Relaxed structures: ScTl2InBr6

In ScTl2InBr6, one Br atom in 18 (site 2 of 2) was replaced by S, Cl or Se. All runs used one cell of 30 atoms, in which the atoms and the lattice relaxed.

ScTl2InBr6 (R3), relaxed in HSE06:
{"group": "R3", "cell": {"a": 8.028, "c": 20.298}, "sites": [["Br", "9b", 0.0395, 0.756, 0.3818], ["Br", "9b", 0.0891, 0.3688, 0.8964], ["In", "3a", 0, 0, 0.7925], ["Sc", "3a", 0, 0, 0.3013], ["Tl", "3a", 0, 0, 0.0006], ["Tl", "3a", 0, 0, 0.5106]]}

S substituting for Br (site 2 of 2) in ScTl2InBr6 (R3), 1 in 18, spin-polarized, relaxed in PBEsol:
30
Lattice="3.9139 6.7103 0.0295 3.8133 -6.6522 -0.0208 -0.0221 -0.0726 -19.5076" pbc="T T T"
Br 5.113 -4.001 -18.502
Br 1.771 -2.549 -18.484
Br 4.699 -0.357 -18.501
In 3.929 2.152 -16.793
Tl 3.867 -2.298 -15.969
Br 3.191 4.631 -14.884
Br 6.336 1.726 -14.787
Br 2.251 0.326 -14.748
Sc 0.076 -0.094 -13.402
Tl 3.91 2.447 -12.568
Br 4.495 -4.641 -11.798
Br 5.56 -0.34 -11.84
S 1.08 -1.6 -11.716
In 3.418 -2.093 -10.957
Tl 3.896 6.523 -9.274
Br 3.26 0.096 -8.823
Br 6.007 2.805 -8.831
Br 2.293 3.728 -8.835
Sc 3.866 2.25 -7.389
Tl 3.863 -2.243 -6.625
Br 5.314 0.631 -5.851
Br 1.823 1.775 -5.762
Br 4.549 4.255 -5.809
In 3.918 6.68 -3.965
Tl 3.918 2.202 -3.265
Br 3.052 -4.216 -2.095
Br 6.04 -1.929 -2.069
Br 2.552 -0.512 -2.073
Sc 3.886 -2.228 -0.583
Tl 0.023 -0.018 -0.029

Cl substituting for Br (site 2 of 2) in ScTl2InBr6 (R3), 1 in 18, relaxed in HSE06:
30
Lattice="4.015 6.9546 -0.0035 3.9806 -6.9348 -0.025 0.0717 -0.0303 -20.2435" pbc="T T T"
Tl 0.092 -0.031 -20.22
Br 5.385 -4.04 -19.276
Br 1.97 -2.628 -19.265
Br 4.902 -0.372 -19.273
In 4.126 2.278 -17.659
Tl 4.096 -2.34 -16.658
Br 6.708 1.712 -15.554
Br 3.364 4.875 -15.596
Br 2.31 0.349 -15.498
Sc 0.115 -0.05 -14.071
Tl 4.095 2.368 -13.432
Br 4.892 -5.007 -12.453
Cl 1.245 -1.633 -12.534
Br 5.93 -0.286 -12.526
In 3.934 -2.298 -11.066
Tl 7.974 0.002 -9.905
Br 3.253 0.227 -8.905
Br 6.151 2.714 -8.922
Br 2.538 3.981 -8.911
Sc 3.984 2.312 -7.455
Tl 3.98 -2.313 -6.775
Br 5.311 0.632 -5.831
Br 1.88 2.004 -5.815
Br 4.782 4.298 -5.833
In 7.998 0.005 -4.225
Tl 4.007 2.313 -3.205
Br 3.236 -4.377 -2.123
Br 6.184 -1.943 -2.12
Br 2.605 -0.611 -2.111
Sc 4.012 -2.317 -0.657

Cl substituting for Br (site 2 of 2) in ScTl2InBr6 (R3), 1 in 18, relaxed in PBEsol:
30
Lattice="3.9203 6.814 -0.0079 3.8973 -6.8007 -0.0228 0.0782 -0.022 -19.4875" pbc="T T T"
Br 5.257 -4.004 -18.514
Br 1.9 -2.532 -18.505
Br 4.854 -0.354 -18.514
In 4.038 2.233 -16.964
Tl 4.021 -2.287 -16.003
Br 3.286 4.768 -15.071
Br 6.563 1.709 -15.017
Br 2.306 0.335 -14.949
Sc 0.118 -0.041 -13.537
Tl 4.013 2.333 -12.961
Cl 1.188 -1.64 -11.996
Br 5.765 -0.239 -12.027
Br 4.851 -4.905 -11.937
In 3.838 -2.256 -10.634
Tl 7.797 -0.01 -9.495
Br 3.17 0.201 -8.634
Br 6.049 2.658 -8.641
Br 2.465 3.923 -8.644
Sc 3.893 2.268 -7.189
Tl 3.895 -2.264 -6.56
Br 5.179 0.579 -5.584
Br 1.8 1.999 -5.572
Br 4.716 4.225 -5.587
In 7.82 0.001 -4.036
Tl 3.916 2.265 -3.065
Br 3.144 -4.312 -2.095
Br 6.078 -1.921 -2.091
Br 2.547 -0.576 -2.085
Sc 3.924 -2.277 -0.63
Tl 0.021 -0.002 -0.025

Cl substituting for Br (site 2 of 2) in ScTl2InBr6 (R3), 1 in 18, relaxed in r2SCAN:
30
Lattice="4.0181 6.9656 -0.0038 4.0017 -6.9562 -0.0321 0.0944 -0.0421 -19.1846" pbc="T T T"
Tl 0.123 -0.053 -19.109
Br 5.417 -4.087 -18.235
Br 2.008 -2.629 -18.213
Br 4.972 -0.396 -18.24
In 4.164 2.257 -16.711
Tl 4.168 -2.357 -15.638
Br 3.419 4.876 -14.858
Br 6.771 1.699 -14.83
Br 2.363 0.32 -14.715
Sc 0.134 -0.051 -13.326
Tl 4.12 2.377 -12.611
Cl 1.177 -1.664 -11.753
Br 5.958 -0.241 -11.821
Br 4.979 -5.06 -11.727
In 3.932 -2.308 -10.578
Tl 7.995 -0.017 -9.185
Br 3.289 0.207 -8.58
Br 6.148 2.749 -8.609
Br 2.511 3.968 -8.582
Sc 3.988 2.313 -7.14
Tl 3.996 -2.325 -6.386
Br 5.324 0.625 -5.535
Br 1.88 2.009 -5.513
Br 4.801 4.303 -5.534
In 8.02 -0.01 -4.026
Tl 4.021 2.305 -2.916
Br 3.258 -4.399 -2.12
Br 6.198 -1.958 -2.125
Br 2.615 -0.638 -2.114
Sc 4.03 -2.335 -0.654

Se substituting for Br (site 2 of 2) in ScTl2InBr6 (R3), 1 in 18, spin-polarized, relaxed in PBEsol:
30
Lattice="3.9082 6.7277 0.0221 3.8449 -6.6911 -0.0116 -0.0265 -0.049 -19.4882" pbc="T T T"
Br 5.106 -3.978 -18.481
Br 1.758 -2.515 -18.484
Br 4.705 -0.335 -18.479
In 3.899 2.201 -16.822
Tl 3.842 -2.273 -15.96
Br 3.115 4.66 -14.893
Br 2.168 0.336 -14.848
Br 6.339 1.735 -14.806
Sc 0.028 -0.067 -13.436
Tl 3.897 2.35 -12.674
Br 4.59 -4.724 -11.782
Br 5.603 -0.3 -11.818
Se 1.1 -1.706 -11.693
In 3.563 -2.182 -10.885
Tl 3.94 6.553 -9.213
Br 3.298 0.104 -8.782
Br 6.063 2.776 -8.756
Br 2.319 3.757 -8.805
Sc 3.89 2.254 -7.358
Tl 3.895 -2.246 -6.579
Br 5.303 0.644 -5.773
Br 4.568 4.277 -5.788
Br 1.827 1.806 -5.744
In 0.009 -0.01 -3.994
Tl 3.914 2.236 -3.235
Br 3.07 -4.221 -2.095
Br 6.044 -1.92 -2.069
Br 2.558 -0.505 -2.074
Sc 3.89 -2.224 -0.59
Tl 0.011 0.003 -0.041
